Relaxed structures: TaMoS2Se2

In TaMoS2Se2, one Se atom in 8 (next to 3 Mo) was replaced by P or Bi. All runs used one cell of 24 atoms, in which the atoms and the lattice relaxed.

P substituting for Se (next to 3 Mo) in TaMoS2Se2 (P3m1), 1 in 8, relaxed in PBE+D3(BJ) (VASP):
{"group": "P3m1", "cell": {"a": 6.584, "c": 12.171}, "sites": [["Mo", "1b", "1/3", "2/3", 0.2569], ["Mo", "3d", 0.3303, 0.1652, 0.2577], ["P", "1a", 0, 0, 0.1323], ["S", "1a", 0, 0, 0.3824], ["S", "1b", "1/3", "2/3", 0.6152], ["S", "3d", 0.0028, 0.5014, 0.3798], ["S", "3d", 0.3332, 0.1666, 0.6134], ["Se", "1b", "1/3", "2/3", 0.8833], ["Se", "3d", 0.3309, 0.1655, 0.885], ["Se", "3d", 0.5004, 0.0008, 0.1198], ["Ta", "1a", 0, 0, 0.7397], ["Ta", "3d", 0.5014, 0.0029, 0.741]]}

Bi substituting for Se (next to 3 Mo) in TaMoS2Se2 (P3m1), 1 in 8, relaxed in PBE+D3(BJ) (VASP):
{"group": "P3m1", "cell": {"a": 6.601, "c": 12.441}, "sites": [["Bi", "1a", 0, 0, 0.093], ["Mo", "1b", "1/3", "2/3", 0.2654], ["Mo", "3d", 0.3339, 0.1669, 0.2675], ["S", "1a", 0, 0, 0.3834], ["S", "1b", "1/3", "2/3", 0.6113], ["S", "3d", 0.0003, 0.5002, 0.3857], ["S", "3d", 0.3346, 0.1673, 0.6135], ["Se", "1b", "1/3", "2/3", 0.8795], ["Se", "3d", 0.0002, 0.5001, 0.1306], ["Se", "3d", 0.3347, 0.1673, 0.8763], ["Ta", "1a", 0, 0, 0.7366], ["Ta", "3d", 0.0045, 0.5022, 0.7368]]}
